Relaxed structures: Fe3ZnAl4

In Fe3ZnAl4, one Zn atom in 4 was replaced by Ga or Hg. All runs used one cell of 32 atoms, in which the atoms and the lattice relaxed.

Fe3ZnAl4 (P4/mmm), spin-polarized, relaxed in r2SCAN (doubtful):
{"group": "P4/mmm", "cell": {"a": 4.042, "c": 6.273}, "sites": [["Al", "4i", 0, 0.5, 0.2204], ["Fe", "1a", 0, 0, 0], ["Fe", "1b", 0, 0, 0.5], ["Fe", "1c", 0.5, 0.5, 0], ["Zn", "1d", 0.5, 0.5, 0.5]]}

Fe3ZnAl4 (P4/mmm), spin-polarized, relaxed in PBEsol:
{"group": "P4/mmm", "cell": {"a": 4.046, "c": 5.896}, "sites": [["Al", "4i", 0, 0.5, 0.2303], ["Fe", "1a", 0, 0, 0], ["Fe", "1b", 0, 0, 0.5], ["Fe", "1c", 0.5, 0.5, 0], ["Zn", "1d", 0.5, 0.5, 0.5]]}

Ga substituting for Zn in Fe3ZnAl4 (P4/mmm), 1 in 4, spin-polarized, relaxed in r2SCAN (doubtful):
{"group": "I4/mmm", "cell": {"a": 8.076, "c": 12.627}, "sites": [["Al", "16n", 0, 0.2503, 0.3575], ["Al", "16n", 0, 0.2508, 0.1388], ["Fe", "4d", 0, 0.5, 0.25], ["Fe", "4e", 0, 0, 0.2466], ["Fe", "8f", 0.25, 0.25, 0.25], ["Fe", "8h", 0.245, 0.245, 0.5], ["Ga", "2b", 0, 0, 0.5], ["Zn", "2a", 0, 0, 0], ["Zn", "4c", 0, 0.5, 0]]}

Ga substituting for Zn in Fe3ZnAl4 (P4/mmm), 1 in 4, spin-polarized, relaxed in PBEsol:
{"group": "I4/mmm", "cell": {"a": 8.094, "c": 11.837}, "sites": [["Al", "16n", 0, 0.2503, 0.1339], ["Al", "16n", 0, 0.2515, 0.3628], ["Fe", "4d", 0, 0.5, 0.25], ["Fe", "4e", 0, 0, 0.2483], ["Fe", "8f", 0.25, 0.25, 0.25], ["Fe", "8h", 0.2465, 0.2465, 0.5], ["Ga", "2b", 0, 0, 0.5], ["Zn", "2a", 0, 0, 0], ["Zn", "4c", 0, 0.5, 0]]}

Hg substituting for Zn in Fe3ZnAl4 (P4/mmm), 1 in 4, spin-polarized, relaxed in r2SCAN (doubtful):
{"group": "I4/mmm", "cell": {"a": 8.108, "c": 12.698}, "sites": [["Al", "16n", 0, 0.2487, 0.1408], ["Al", "16n", 0, 0.255, 0.358], ["Fe", "4d", 0, 0.5, 0.25], ["Fe", "4e", 0, 0, 0.2532], ["Fe", "8f", 0.25, 0.25, 0.25], ["Fe", "8h", 0.243, 0.243, 0], ["Hg", "2b", 0, 0, 0.5], ["Zn", "2a", 0, 0, 0], ["Zn", "4c", 0, 0.5, 0]]}

Hg substituting for Zn in Fe3ZnAl4 (P4/mmm), 1 in 4, spin-polarized, relaxed in PBEsol:
{"group": "I4/mmm", "cell": {"a": 8.112, "c": 11.932}, "sites": [["Al", "16n", 0, 0.2483, 0.1349], ["Al", "16n", 0, 0.2557, 0.3615], ["Fe", "4d", 0, 0.5, 0.25], ["Fe", "4e", 0, 0, 0.2516], ["Fe", "8f", 0.25, 0.25, 0.25], ["Fe", "8h", 0.2487, 0.2487, 0], ["Hg", "2b", 0, 0, 0.5], ["Zn", "2a", 0, 0, 0], ["Zn", "4c", 0, 0.5, 0]]}
